Relaxed structures: Ti2IrRhNi2Al2

In Ti2IrRhNi2Al2, one Ti atom in 8 was replaced by Nb or Hf. All runs used one cell of 32 atoms, in which the atoms and the lattice relaxed.

Ti2IrRhNi2Al2 (P-4m2), relaxed in BEEF-vdW (VASP):
{"group": "P-4m2", "cell": {"a": 4.275, "c": 6.041}, "sites": [["Al", "2g", 0, 0.5, 0.7515], ["Ir", "1d", 0, 0, 0.5], ["Ni", "1a", 0, 0, 0], ["Ni", "1c", 0.5, 0.5, 0.5], ["Rh", "1b", 0.5, 0.5, 0], ["Ti", "2g", 0, 0.5, 0.2502]]}

Nb substituting for Ti in Ti2IrRhNi2Al2 (P-4m2), 1 in 8, relaxed in r2SCAN (our DFT code):
32
Lattice="0 8.502 0 -8.5016 0 0 4.2508 4.251 5.9963" pbc="T T T"
Rh -6.369 6.377 0.006
Rh -2.133 6.377 0.006
Ti -4.251 2.126 1.499
Nb 0 2.126 1.501
Al -6.367 4.26 1.489
Al -2.135 4.26 1.489
Ti -4.251 6.377 1.496
Ti 0 6.377 1.497
Al -6.367 8.493 1.489
Al -2.135 8.493 1.489
Ir -4.251 4.259 2.991
Ir 0 4.261 3.008
Ni -2.122 6.377 2.996
Ni 2.122 6.377 2.996
Ir -4.251 8.494 2.991
Ir 0 8.492 3.008
Ni -6.33 10.628 3.024
Ni -2.171 10.628 3.024
Ti -2.129 4.25 4.499
Ti 2.129 4.25 4.499
Al -4.251 6.377 4.494
Al 0 6.377 4.509
Ti -2.129 8.503 4.499
Ti 2.129 8.503 4.499
Al -4.251 10.628 4.51
Al 0 10.628 4.52
Ni 0 4.259 5.983
Rh -2.119 6.377 5.994
Rh 2.119 6.377 5.994
Ni -4.251 8.532 5.976
Ni 0 8.494 5.983
Ni -4.251 12.723 5.976

Nb substituting for Ti in Ti2IrRhNi2Al2 (P-4m2), 1 in 8, relaxed in PBEsol (our DFT code):
32
Lattice="0 8.4699 0 -8.4697 0 0 4.2349 4.2349 5.9736" pbc="T T T"
Rh -6.345 6.352 0.005
Rh -2.125 6.352 0.005
Ti -4.235 2.117 1.493
Nb 0 2.117 1.496
Al -6.344 4.243 1.481
Al -2.126 4.243 1.481
Ti -4.235 6.352 1.49
Ti 0 6.352 1.491
Al -6.344 8.462 1.481
Al -2.126 8.462 1.481
Ir -4.235 4.243 2.98
Ir 0 4.245 2.997
Ni -2.113 6.352 2.986
Ni 2.113 6.352 2.986
Ir -4.235 8.462 2.98
Ir 0 8.46 2.997
Ni -6.304 10.587 3.013
Ni -2.166 10.587 3.013
Ti -2.121 4.234 4.482
Ti 2.121 4.234 4.482
Al -4.235 6.352 4.481
Al 0 6.352 4.494
Ti -2.121 8.471 4.482
Ti 2.121 8.471 4.482
Al -4.235 10.587 4.495
Al 0 10.587 4.503
Ni 0 4.243 5.96
Rh -2.111 6.352 5.971
Rh 2.111 6.352 5.971
Ni -4.235 8.502 5.951
Ni 0 8.461 5.96
Ni -4.235 12.673 5.951

Nb substituting for Ti in Ti2IrRhNi2Al2 (P-4m2), 1 in 8, relaxed in BEEF-vdW (VASP):
32
Lattice="0 8.575 0 -8.5752 0 0 4.2876 4.2875 6.0524" pbc="T T T"
Rh -6.425 6.431 0.006
Rh -2.15 6.431 0.006
Ti -4.288 2.144 1.516
Nb 0 2.144 1.518
Al -6.424 4.294 1.504
Al -2.152 4.294 1.504
Ti -4.288 6.431 1.511
Ti 0 6.431 1.515
Al -6.424 8.568 1.504
Al -2.152 8.568 1.504
Ir -4.288 4.297 3.019
Ir 0 4.296 3.036
Ni -2.142 6.431 3.024
Ni 2.142 6.431 3.024
Ir -4.288 8.566 3.019
Ir 0 8.566 3.036
Ni -6.386 10.719 3.053
Ni -2.189 10.719 3.053
Ti -2.148 4.287 4.538
Ti 2.148 4.287 4.538
Al -4.288 6.431 4.54
Al 0 6.431 4.549
Ti -2.148 8.575 4.538
Ti 2.148 8.575 4.538
Al -4.288 10.719 4.551
Al 0 10.719 4.56
Ni 0 4.296 6.039
Rh -2.136 6.431 6.049
Rh 2.136 6.431 6.049
Ni -4.288 8.608 6.032
Ni 0 8.566 6.039
Ni -4.288 12.83 6.032

Nb substituting for Ti in Ti2IrRhNi2Al2 (P-4m2), 1 in 8, relaxed in HSE06 (our DFT code):
32
Lattice="0 8.5962 0 -8.5995 0 0 4.2998 4.2981 5.8258" pbc="T T T"
Ni 0 4.368 0.008
Rh -6.43 6.447 0.015
Rh -2.17 6.447 0.015
Ni 0 8.526 0.008
Ti -4.3 2.149 1.442
Al -6.443 4.304 1.448
Al -2.157 4.304 1.448
Al -6.443 8.59 1.448
Al -2.157 8.59 1.448
Nb 0 2.149 1.462
Ti -4.3 6.447 1.46
Ti 0 6.447 1.467
Ni -6.342 2.149 2.898
Ni -2.258 2.149 2.898
Ir -4.3 4.308 2.902
Ir 0 4.303 2.924
Ni -6.432 6.447 2.935
Ni -2.168 6.447 2.935
Ir -4.3 8.587 2.902
Ir 0 8.591 2.924
Ti -2.161 4.289 4.367
Ti 2.161 4.289 4.367
Al -4.3 6.447 4.375
Al 0 6.447 4.381
Ti -2.161 8.606 4.367
Ti 2.161 8.606 4.367
Al -4.3 10.745 4.384
Al 0 10.745 4.379
Ni 0 4.285 5.804
Rh -2.147 6.447 5.816
Rh 2.147 6.447 5.816
Ni 0 8.609 5.804

Hf substituting for Ti in Ti2IrRhNi2Al2 (P-4m2), 1 in 8, relaxed in r2SCAN (our DFT code):
32
Lattice="0 8.515 0 -8.5075 0 0 4.2537 4.2575 6.0107" pbc="T T T"
Ni -4.254 4.269 0.009
Rh -6.381 6.386 0
Rh -2.127 6.386 0
Ni -4.254 8.503 0.009
Ti -4.254 2.129 1.503
Hf 0 2.129 1.497
Al -6.37 4.271 1.495
Al -2.138 4.271 1.495
Ti -4.254 6.386 1.499
Ti 0 6.386 1.501
Al -6.37 8.501 1.495
Al -2.138 8.501 1.495
Ir -4.254 4.257 3.003
Ir 0 4.306 3.044
Ni -6.36 6.386 2.997
Ni -2.147 6.386 2.997
Ir -4.254 8.515 3.003
Ir 0 8.466 3.044
Ni -6.313 10.644 3.043
Ni -2.194 10.644 3.043
Ti -2.13 4.256 4.51
Ti 2.13 4.256 4.51
Al -4.254 6.386 4.495
Al 0 6.386 4.522
Ti -2.13 8.517 4.51
Ti 2.13 8.517 4.51
Al -4.254 10.644 4.518
Al 0 10.644 4.531
Rh -2.08 6.386 5.979
Rh 2.08 6.386 5.979
Ni -4.254 8.569 5.969
Ni -4.254 12.719 5.969

Hf substituting for Ti in Ti2IrRhNi2Al2 (P-4m2), 1 in 8, relaxed in PBEsol (our DFT code):
32
Lattice="0 8.4824 0 -8.476 0 0 4.238 4.2412 5.989" pbc="T T T"
Ni -4.238 4.252 0.009
Ni -4.238 8.471 0.009
Ti -4.238 2.121 1.497
Hf 0 2.121 1.492
Al -6.347 4.255 1.487
Al -2.129 4.255 1.487
Ti -4.238 6.362 1.494
Ti 0 6.362 1.495
Al -6.347 8.469 1.487
Al -2.129 8.469 1.487
Ir -4.238 4.24 2.993
Ir 0 4.29 3.032
Ni -6.339 6.362 2.987
Ni -2.137 6.362 2.987
Ir 0 8.434 3.032
Ir -4.238 8.483 2.993
Ni -6.291 10.603 3.031
Ni -2.185 10.603 3.031
Ti -2.121 4.239 4.494
Ti 2.121 4.239 4.494
Al -4.238 6.362 4.482
Al 0 6.362 4.508
Ti -2.121 8.484 4.494
Ti 2.121 8.484 4.494
Al -4.238 10.603 4.504
Al 0 10.603 4.516
Ni -4.238 8.535 5.947
Ni -4.238 12.671 5.947
Rh -2.073 6.362 5.958
Rh 2.073 6.362 5.958
Rh -2.119 10.603 5.988
Rh 2.119 10.603 5.988

Hf substituting for Ti in Ti2IrRhNi2Al2 (P-4m2), 1 in 8, relaxed in BEEF-vdW (VASP):
32
Lattice="0 8.5881 0 -8.5817 0 0 4.2908 4.294 6.068" pbc="T T T"
Ni -4.291 4.303 0.008
Ni -4.291 8.579 0.008
Ti -4.291 2.147 1.521
Hf 0 2.147 1.513
Al -6.425 4.308 1.509
Al -2.156 4.308 1.509
Ti -4.291 6.441 1.517
Ti 0 6.441 1.517
Al -6.425 8.574 1.509
Al -2.156 8.574 1.509
Ir -4.291 4.293 3.033
Ni -6.421 6.441 3.028
Ni -2.16 6.441 3.028
Ir -4.291 8.589 3.033
Ir 0 4.341 3.07
Ir 0 8.541 3.07
Ni -6.375 10.735 3.068
Ni -2.206 10.735 3.068
Al -4.291 6.441 4.538
Ti -2.148 4.292 4.55
Ti 2.148 4.292 4.55
Al 0 6.441 4.564
Ti -2.148 8.59 4.55
Ti 2.148 8.59 4.55
Al -4.291 10.735 4.56
Al 0 10.735 4.574
Rh -2.101 6.441 6.038
Rh 2.101 6.441 6.038
Ni -4.291 8.639 6.028
Ni -4.291 12.831 6.028
Rh -2.146 10.735 6.067
Rh 2.146 10.735 6.067

Hf substituting for Ti in Ti2IrRhNi2Al2 (P-4m2), 1 in 8, relaxed in HSE06 (our DFT code):
32
Lattice="0 8.5041 0 -8.4978 0 0 4.2489 4.2521 5.9942" pbc="T T T"
Ni -4.249 4.267 0.005
Rh -6.371 6.378 0.001
Rh -2.126 6.378 0.001
Ni -4.249 8.49 0.005
Ti -4.249 2.126 1.505
Hf 0 2.126 1.505
Al -6.363 4.267 1.492
Al -2.135 4.267 1.492
Ti -4.249 6.378 1.489
Ti 0 6.378 1.497
Al -6.363 8.49 1.492
Al -2.135 8.49 1.492
Ir -4.249 4.26 2.987
Ir 0 4.312 3.047
Ni -6.335 6.378 2.977
Ni -2.163 6.378 2.977
Ir 0 8.444 3.047
Ir -4.249 8.496 2.987
Ni -6.277 10.63 3.048
Ni -2.221 10.63 3.048
Ti -2.133 4.247 4.493
Ti 2.133 4.247 4.493
Al -4.249 6.378 4.481
Al 0 6.378 4.514
Ti -2.133 8.509 4.493
Ti 2.133 8.509 4.493
Al -4.249 10.63 4.506
Al 0 10.63 4.518
Rh -2.076 6.378 5.961
Rh 2.076 6.378 5.961
Ni -4.249 8.565 5.951
Ni -4.249 12.695 5.951
